Relaxed structures: SnGe3

Biaxial strain was applied to SnGe3 in the (0001) plane. Positive strain is tensile. The atoms and the rest of the lattice relaxed, so that the only stress is the imposed one.

SnGe3 (P3m1), -0.8% biaxial strain in the (0001) plane, relaxed in PBEsol (GPAW):
{"group": "P3m1", "cell": {"a": 4.121, "c": 6.896}, "sites": [["Ge", "1a", 0, 0, 0.9496], ["Ge", "1c", "2/3", "1/3", 0.0634], ["Ge", "1c", "2/3", "1/3", 0.4213], ["Sn", "1a", 0, 0, 0.5657]]}

SnGe3 (P3m1), +0.8% biaxial strain in the (0001) plane, relaxed in PBEsol (GPAW):
{"group": "P3m1", "cell": {"a": 4.187, "c": 6.855}, "sites": [["Ge", "1a", 0, 0, 0.9506], ["Ge", "1c", "2/3", "1/3", 0.0624], ["Ge", "1c", "2/3", "1/3", 0.4236], ["Sn", "1a", 0, 0, 0.5634]]}

SnGe3 (P3m1), +1.6% biaxial strain in the (0001) plane, relaxed in PBEsol (GPAW):
{"group": "P3m1", "cell": {"a": 4.221, "c": 6.836}, "sites": [["Ge", "1a", 0, 0, 0.9511], ["Ge", "1c", "2/3", "1/3", 0.062], ["Ge", "1c", "2/3", "1/3", 0.4247], ["Sn", "1a", 0, 0, 0.5622]]}

SnGe3 (P3m1), +1.6% biaxial strain in the (0001) plane, other dimensions held, relaxed in PBEsol (GPAW):
{"group": "P3m1", "cell": {"a": 4.221, "c": 6.874}, "sites": [["Ge", "1a", 0, 0, 0.9507], ["Ge", "1c", "2/3", "1/3", 0.0624], ["Ge", "1c", "2/3", "1/3", 0.4243], ["Sn", "1a", 0, 0, 0.5626]]}
